Relaxed structures: TaNbP2

One point defect at a time was put into TaNbP2: Nb vacancy (site 1 of 2); Ta vacancy (site 1 of 2). The perfect cell has 24 atoms. Its lattice was held, and the atoms relaxed.

A neutral Nb vacancy (site 1 of 2) in TaNbP2 (Cm), 24-atom cell, relaxed in PBE (VASP):
23
Lattice="-1.8728 3.3362 6.4228 -5.9496 -5.0043 0.0052 5.9496 -5.0043 -0.0052" pbc="T T T"
P 0.857 -6.674 0.276
P -5.081 -5.006 0.287
P 0.93 -3.34 0.262
Nb -3.214 -6.666 0.79
Nb 2.725 -5.01 0.807
Nb -3.244 -3.329 0.754
Nb -0.448 -4.982 1.615
Nb -0.458 -1.688 1.601
P -2.774 -4.981 2.654
P 3.238 -3.333 2.688
P -2.782 -1.696 2.662
P -0.061 -0.01 3.447
P -0.027 -6.666 3.457
P -0.002 -3.327 3.492
Ta 1.811 -4.999 4.002
Ta 1.804 -1.648 4.005
Ta -4.19 -3.37 4.07
Ta -1.398 -5.01 4.804
Ta -1.408 -1.673 4.818
Ta -1.406 1.678 4.829
P -3.639 -5.017 5.904
P 2.241 -3.322 5.896
P -3.702 -1.667 5.903

A neutral Ta vacancy (site 1 of 2) in TaNbP2 (Cm), 24-atom cell, relaxed in PBE (VASP):
23
Lattice="-1.8728 3.3362 6.4228 -5.9496 -5.0043 0.0052 5.9496 -5.0043 -0.0052" pbc="T T T"
P -5.051 -4.994 0.25
P 0.866 -3.348 0.229
P 0.932 -6.664 0.285
Nb 2.737 -4.984 0.788
Nb -3.205 -3.33 0.795
Nb -3.258 -6.704 0.851
Nb -0.463 -8.344 1.596
Nb -0.47 -5.014 1.605
Nb -0.465 -1.658 1.614
P -2.767 -5.009 2.695
P 3.237 -3.345 2.679
P -2.771 -1.652 2.693
P -0.077 -6.673 3.496
P -0.001 -3.341 3.468
P -0.065 -0.007 3.495
Ta 1.792 -4.998 4.025
Ta -4.175 -3.329 3.964
Ta 1.8 -1.672 4.004
Ta -1.382 -4.974 4.83
Ta -1.389 -1.696 4.816
P -3.706 -4.977 5.862
P 2.304 -3.334 5.899
P -3.712 -1.697 5.868
